Computed properties of Nb3SiN (Cmcm)

The starting structure is a calculated one from the Open Quantum Materials Database.

Method
Structure relaxed by r2SCAN in our DFT code. Also run on that structure: the hybrid HSE06 (our DFT code). Relaxed separately: PBEsol (our DFT code) and the machine-learned potential MACE-MPA-0.

Computing times, on virtual CPUs of a shared AMD EPYC server
Method | k-points | One run
r2SCAN (our DFT code) | 10×10×4 | 60 s on 1 CPU
r2SCAN (VASP) | 10×10×4 | not given
PBEsol (our DFT code) | 10×10×4 | 40 s on 1 CPU
r2SCAN+rVV10+SOC (our DFT code) | 10×10×4 | 74 s on 2 CPUs
MGGAC (VASP) | 10×10×4 | not given
HSE06 (our DFT code) | 10×10×4 | 49 s on 8 CPUs
HISS (our DFT code) | 10×10×4 | 46 s on 8 CPUs
MACE-MPA-0 | n/a | under 1 s on 1 CPU
PBEsol+DMFT (w2dynamics) | 12×12×4 | not given
One run is the wall time to compute the 10-atom cell from scratch, at fixed geometry with those k-points, plus any analysis of its bands, orbitals and charges, which differs between methods. DMFT's k-points and times are for primitive cells, which can have fewer atoms, and one run covers its bands and all the iterations of its loop.

HSE06 tends to make a metal's bands too wide and its moments too large, so a GGA is often nearer to measurement. The density of states is a broadened average over interpolated bands, and can be 20% or more from the value at the Fermi level itself.

Structure
Orthorhombic, Cmcm (No. 63), with a = 3.317 Å, b = 10.398 Å, c = 8.175 Å
N 4a (0, 0, 0)
Si 4c (0, 0.2523, 1/4)
Nb 4c (0, 0.0587, 3/4), 8f (0, 0.6369, 0.050)

Stability
At 0 K, PBEsol finds no imaginary vibration at the zone centre.

Properties
Property | r2SCAN | HSE06 | PBEsol | MACE-MPA-0
Formation energy (eV/atom) | −0.934 | n/a | −0.957 | −0.850
Volume per atom (Å³) | 14.10 | n/a | 13.84 | 14.04
Bulk modulus (GPa) | n/a | n/a | 243 | 235
Density of states at E_F (states/eV per atom) | 0.39 | 0.31 | 0.43 | n/a
Shear modulus (GPa) | n/a | n/a | 124 | 98
Debye temperature from elasticity (K) | n/a | n/a | 554 | 496
Highest phonon at Γ (cm⁻¹) | n/a | n/a | 604 | 538

It has no band gap in r2SCAN, and the states at the Fermi level are mainly Nb d. It has none in HSE06 or HISS either. Dynamical mean-field theory (PBEsol+DMFT in w2dynamics; U = 3.1 eV and J = 0.48 eV on Nb d; a static U of 6 eV on N p) describes the paramagnet at 600 K. Such results depend on U and J, and some true Mott insulators stay metals. The paramagnet is a Fermi liquid. It has a mass enhancement of 1.1 and no large unscreened d moment.